Relaxed structures: Zn4SSe3

A uniaxial stress strained Zn4SSe3 along [010]. Positive strain is tensile. Indices refer to the conventional cell of the ordered crystal (Amm2). On the cubic axes of the simpler crystal in which S and Se aren't told apart, [010] is of the type <110>. The atoms and the rest of the lattice relaxed, so that the only stress is the imposed one.

Zn4SSe3 (Amm2), relaxed in r2SCAN (VASP):
{"group": "Amm2", "cell": {"a": 3.959, "b": 7.914, "c": 11.187}, "sites": [["S", "2a", 0, 0, 0.1242], ["Se", "2a", 0, 0, 0.626], ["Se", "4e", 0.5, 0.2493, 0.8749], ["Zn", "2b", 0.5, 0, 0.0064], ["Zn", "2b", 0.5, 0, 0.4999], ["Zn", "4d", 0, 0.2417, 0.2468]]}

Zn4SSe3 (Amm2), relaxed in PBEsol (VASP):
{"group": "Amm2", "cell": {"a": 3.938, "b": 7.877, "c": 11.135}, "sites": [["S", "2a", 0, 0, 0.1245], ["Se", "2a", 0, 0, 0.6258], ["Se", "4e", 0.5, 0.2488, 0.8749], ["Zn", "2b", 0.5, 0, 0.007], ["Zn", "2b", 0.5, 0, 0.4995], ["Zn", "4d", 0, 0.242, 0.2467]]}

Zn4SSe3 (Amm2), -0.5% uniaxial strain along [010], relaxed in r2SCAN (VASP):
{"group": "Amm2", "cell": {"a": 3.958, "b": 7.874, "c": 11.22}, "sites": [["S", "2a", 0, 0, 0.1241], ["Se", "2a", 0, 0, 0.6258], ["Se", "4e", 0.5, 0.2492, 0.8747], ["Zn", "2b", 0.5, 0, 0.0066], ["Zn", "2b", 0.5, 0, 0.5001], ["Zn", "4d", 0, 0.2417, 0.247]]}

Zn4SSe3 (Amm2), -0.5% uniaxial strain along [010], relaxed in PBEsol (VASP):
{"group": "Amm2", "cell": {"a": 3.938, "b": 7.837, "c": 11.168}, "sites": [["S", "2a", 0, 0, 0.1243], ["Se", "2a", 0, 0, 0.6255], ["Se", "4e", 0.5, 0.2487, 0.8747], ["Zn", "2b", 0.5, 0, 0.0073], ["Zn", "2b", 0.5, 0, 0.4997], ["Zn", "4d", 0, 0.2421, 0.2469]]}

Zn4SSe3 (Amm2), -1% uniaxial strain along [010], relaxed in r2SCAN (VASP):
{"group": "Amm2", "cell": {"a": 3.957, "b": 7.835, "c": 11.253}, "sites": [["S", "2a", 0, 0, 0.124], ["Se", "2a", 0, 0, 0.6255], ["Se", "4e", 0.5, 0.2492, 0.8745], ["Zn", "2b", 0.5, 0, 0.0069], ["Zn", "2b", 0.5, 0, 0.5003], ["Zn", "4d", 0, 0.2418, 0.2472]]}

Zn4SSe3 (Amm2), -1% uniaxial strain along [010], relaxed in PBEsol (VASP):
{"group": "Amm2", "cell": {"a": 3.938, "b": 7.798, "c": 11.202}, "sites": [["S", "2a", 0, 0, 0.1242], ["Se", "2a", 0, 0, 0.6252], ["Se", "4e", 0.5, 0.2486, 0.8745], ["Zn", "2b", 0.5, 0, 0.0076], ["Zn", "2b", 0.5, 0, 0.4998], ["Zn", "4d", 0, 0.2421, 0.2471]]}

Zn4SSe3 (Amm2), -1.5% uniaxial strain along [010], relaxed in r2SCAN (VASP):
{"group": "Amm2", "cell": {"a": 3.957, "b": 7.795, "c": 11.288}, "sites": [["S", "2a", 0, 0, 0.1239], ["Se", "2a", 0, 0, 0.6251], ["Se", "4e", 0.5, 0.249, 0.8743], ["Zn", "2b", 0.5, 0, 0.0072], ["Zn", "2b", 0.5, 0, 0.5003], ["Zn", "4d", 0, 0.2419, 0.2474]]}

Zn4SSe3 (Amm2), -1.5% uniaxial strain along [010], relaxed in PBEsol (VASP):
{"group": "Amm2", "cell": {"a": 3.938, "b": 7.759, "c": 11.235}, "sites": [["S", "2a", 0, 0, 0.124], ["Se", "2a", 0, 0, 0.6249], ["Se", "4e", 0.5, 0.2485, 0.8742], ["Zn", "2b", 0.5, 0, 0.0078], ["Zn", "2b", 0.5, 0, 0.5], ["Zn", "4d", 0, 0.2421, 0.2474]]}

Zn4SSe3 (Amm2), -1.5% uniaxial strain along [010], other dimensions held, relaxed in r2SCAN (VASP):
{"group": "Amm2", "cell": {"a": 3.959, "b": 7.795, "c": 11.187}, "sites": [["S", "2a", 0, 0, 0.1237], ["Se", "2a", 0, 0, 0.6252], ["Se", "4e", 0.5, 0.249, 0.8743], ["Zn", "2b", 0.5, 0, 0.0072], ["Zn", "2b", 0.5, 0, 0.5004], ["Zn", "4d", 0, 0.2418, 0.2474]]}

Zn4SSe3 (Amm2), -1.5% uniaxial strain along [010], other dimensions held, relaxed in PBEsol (VASP):
{"group": "Amm2", "cell": {"a": 3.938, "b": 7.759, "c": 11.134}, "sites": [["S", "2a", 0, 0, 0.1239], ["Se", "2a", 0, 0, 0.625], ["Se", "4e", 0.5, 0.2485, 0.8742], ["Zn", "2b", 0.5, 0, 0.0078], ["Zn", "2b", 0.5, 0, 0.5001], ["Zn", "4d", 0, 0.242, 0.2474]]}
